Relaxed structures: Pd4Cu3In2

Films of Pd4Cu3In2 with (010) faces were cut to different thicknesses. Each has the bulk's composition, and bare surfaces. Indices refer to the conventional cell of the ordered crystal (C2/m). The in-plane lattice was held at the bulk's, and all atoms relaxed.

The (010) surface of Pd4Cu3In2 (C2/m), 4.0 Å film, relaxed in r2SCAN:
18
Lattice="8.1975 0.0417 0 -1.855 8.0433 0 0 0 15.0151" pbc="T T F"
In 1.475 1.407 6.272
In 4.868 6.678 6.272
Pd 6.92 1.413 6.544
Pd -0.578 6.672 6.544
Pd 4.664 3.846 6.56
Cu -0.927 4.022 6.643
Pd 1.679 4.239 6.56
Cu 4.281 1.258 6.779
Cu 2.062 6.827 6.779
Cu 2.989 2.805 8.236
Cu 3.353 5.28 8.236
Cu 0 0 8.372
Pd 2.606 0.218 8.455
Pd 0.35 2.651 8.471
Pd 5.993 5.434 8.471
Pd 3.736 7.867 8.455
In 5.795 2.656 8.743
In 0.547 5.429 8.743

The (010) surface of Pd4Cu3In2 (C2/m), 4.0 Å film, relaxed in PBEsol:
18
Lattice="8.1508 0 0 -1.8852 8.0212 0 0 0 15.0151" pbc="T T F"
In 1.467 1.395 6.283
In 4.799 6.626 6.283
Pd 6.875 1.371 6.558
Pd 4.598 3.819 6.571
Cu -0.943 4.011 6.65
Pd 1.667 4.203 6.571
Pd -0.609 6.65 6.558
Cu 4.249 1.239 6.762
Cu 2.017 6.782 6.762
Cu 2.959 2.772 8.253
Cu 3.307 5.25 8.253
Cu 0 0 8.365
Pd 2.61 0.192 8.444
Pd 3.656 7.829 8.444
Pd 0.334 2.64 8.457
Pd 5.932 5.381 8.457
In 5.742 2.616 8.732
In 0.524 5.406 8.732

The (010) surface of Pd4Cu3In2 (C2/m), 6.0 Å film, relaxed in r2SCAN:
27
Lattice="8.1975 0.0417 0 -1.855 8.0433 0 0 0 17.0302" pbc="T T F"
In 1.587 1.466 6.287
In 4.756 6.619 6.287
Pd 7.078 1.273 6.518
Pd -0.735 6.812 6.518
Pd 4.564 3.906 6.586
Cu -0.927 4.022 6.607
Pd 1.779 4.179 6.586
Cu 4.288 1.279 6.742
Cu 2.054 6.806 6.742
Cu 0 0 8.515
Pd 2.661 0.192 8.515
Pd 0.419 2.634 8.515
In 5.88 2.622 8.515
Cu 3.074 2.806 8.515
Cu 3.268 5.279 8.515
In 0.462 5.463 8.515
Pd 5.923 5.451 8.515
Pd 3.682 7.893 8.515
Cu 4.288 1.279 10.288
Cu 2.054 6.806 10.288
Pd 4.564 3.906 10.444
Cu -0.927 4.022 10.423
Pd 1.779 4.179 10.444
Pd 7.078 1.273 10.512
Pd -0.735 6.812 10.512
In 1.587 1.466 10.743
In 4.756 6.619 10.743

The (010) surface of Pd4Cu3In2 (C2/m), 6.0 Å film, relaxed in PBEsol:
27
Lattice="8.1508 0 0 -1.8852 8.0212 0 0 0 17.0302" pbc="T T F"
In 1.581 1.454 6.304
In 4.685 6.568 6.304
Pd 7.033 1.233 6.541
Pd -0.768 6.789 6.541
Pd 4.51 3.867 6.6
Cu -0.943 4.011 6.618
Pd 1.756 4.154 6.6
Cu 4.269 1.252 6.745
Cu 1.997 6.769 6.745
Cu 0 0 8.515
Pd 2.651 0.175 8.515
Pd 0.409 2.621 8.515
In 5.834 2.589 8.515
Cu 3.041 2.777 8.515
Cu 3.224 5.244 8.515
In 0.432 5.432 8.515
Pd 5.857 5.4 8.515
Pd 3.615 7.846 8.515
Cu 4.269 1.252 10.285
Cu 1.997 6.769 10.285
Pd 4.51 3.867 10.431
Cu -0.943 4.011 10.412
Pd 1.756 4.154 10.431
Pd 7.033 1.233 10.489
Pd -0.768 6.789 10.489
In 1.581 1.454 10.726
In 4.685 6.568 10.726

The (010) surface of Pd4Cu3In2 (C2/m), 8.1 Å film, relaxed in r2SCAN:
36
Lattice="8.1975 0.0417 0 -1.855 8.0433 0 0 0 19.0453" pbc="T T F"
In 1.529 1.44 6.344
In 4.813 6.645 6.344
Pd 6.995 1.324 6.488
Pd -0.653 6.761 6.488
Pd 4.551 3.924 6.56
Cu -0.927 4.022 6.56
Pd 1.791 4.161 6.56
Cu 4.243 1.288 6.711
Cu 2.1 6.797 6.711
Cu 0 0 8.478
Pd 2.696 0.159 8.511
In 5.775 2.616 8.509
Pd 0.305 2.699 8.485
Cu 3.042 2.799 8.512
Cu 3.301 5.286 8.512
Pd 6.037 5.386 8.485
In 0.568 5.469 8.509
Pd 3.646 7.926 8.511
Cu 4.228 1.265 10.533
In 1.495 1.447 10.536
Pd 4.574 3.904 10.535
Pd 1.769 4.181 10.535
In 4.847 6.638 10.536
Cu 2.114 6.82 10.533
Pd 6.965 1.364 10.56
Cu -0.927 4.022 10.567
Pd -0.622 6.721 10.56
Cu 3.027 2.775 12.334
Cu 3.315 5.31 12.334
Cu 0 0 12.485
Pd 2.719 0.139 12.485
Pd 3.624 7.946 12.485
Pd 0.275 2.74 12.557
Pd 6.068 5.345 12.557
In 5.741 2.623 12.701
In 0.602 5.462 12.701

The (010) surface of Pd4Cu3In2 (C2/m), 8.1 Å film, relaxed in PBEsol:
36
Lattice="8.1508 0 0 -1.8852 8.0212 0 0 0 19.0453" pbc="T T F"
In 1.521 1.426 6.368
In 4.745 6.595 6.368
Pd 6.951 1.283 6.525
Pd -0.686 6.739 6.525
Pd 4.499 3.885 6.585
Cu -0.943 4.011 6.581
Pd 1.766 4.136 6.585
Cu 4.22 1.261 6.721
Cu 2.046 6.76 6.721
Cu 0 0 8.492
Pd 2.688 0.138 8.52
In 5.729 2.583 8.522
Pd 0.294 2.688 8.494
Cu 3.009 2.77 8.522
Cu 3.257 5.251 8.522
Pd 5.972 5.333 8.494
In 0.537 5.438 8.522
Pd 3.577 7.884 8.52
Cu 4.199 1.24 10.524
In 1.48 1.428 10.524
Pd 4.52 3.873 10.525
Pd 1.746 4.148 10.525
In 4.786 6.593 10.524
Cu 2.066 6.781 10.524
Pd 6.915 1.323 10.551
Cu -0.943 4.011 10.554
Pd -0.649 6.699 10.551
Cu 2.989 2.75 12.325
Cu 3.277 5.272 12.325
Cu 0 0 12.464
Pd 2.709 0.126 12.46
Pd 0.257 2.728 12.521
Pd 6.009 5.293 12.521
Pd 3.557 7.896 12.46
In 5.687 2.584 12.678
In 0.578 5.437 12.678
